Y8Bi2TeS5 (Immm)

This crystal was derived from Y4BiTe3 (I4/mmm) by rearranging the Te and Bi atoms into a pattern of space group Cmmm, then replacing 83.3% of the Te by S in an ordered pattern.

Structure relaxed by r2SCAN in the program VASP. Relaxed separately: PBEsol (GPAW) and the machine-learned potential SevenNet-0.

Computing times, on virtual CPUs of a shared Intel Xeon server
Method | k-points | One run
r2SCAN (VASP) | 5×5×5 | not given
r2SCAN (GPAW) | 5×5×5 | 48 min on 8 CPUs
PBEsol (GPAW) | 5×5×5 | 7.1 min on 8 CPUs
OFR2 (VASP) | 5×5×5 | not given
SevenNet-0 | n/a | under 1 s on 1 CPU
One run is the wall time to compute the 16-atom cell from scratch, at fixed geometry with those k-points, plus any analysis of its bands, orbitals and charges, which differs between methods.

The formation energy's elemental references include the S8 molecule. The density of states is a broadened average over interpolated bands, and can be 20% or more from the value at the Fermi level itself.

{"space_group": "Immm (No. 71)", "abc_angstrom": [8.259, 8.269, 11.681], "angles": [90, 90, 90], "sites": [["Y", "4j", 0, 0.5, 0.2367], ["Y", "4i", 0, 0, 0.2509], ["Y", "8n", 0.2356, 0.2672, 0], ["S", "8k", 0.25, 0.25, 0.25], ["S", "2d", 0, 0.5, 0], ["Te", "2c", 0, 0, 0.5], ["Bi", "2b", 0.5, 0, 0], ["Bi", "2a", 0, 0, 0]]}

At 0 K, SevenNet-0 finds it unstable, with imaginary vibration at the zone centre (down to 41i cm⁻¹). Its r2SCAN energy of mixing from Y4BiTe3 and Y4BiS3 in the Cmmm structure is +73 meV/atom.

Property | r2SCAN | PBEsol | SevenNet-0
Formation energy (eV/atom) | −1.774 | −1.636 | −1.576
Volume per atom (Å³) | 24.93 | 23.93 | 24.93
Bulk modulus (GPa) | n/a | n/a | 79
Density of states within 0.4 eV of E_F (states/eV per atom) | 0.40 | 0.40 | n/a

It has no band gap in r2SCAN, and the states at the Fermi level are mainly Y d.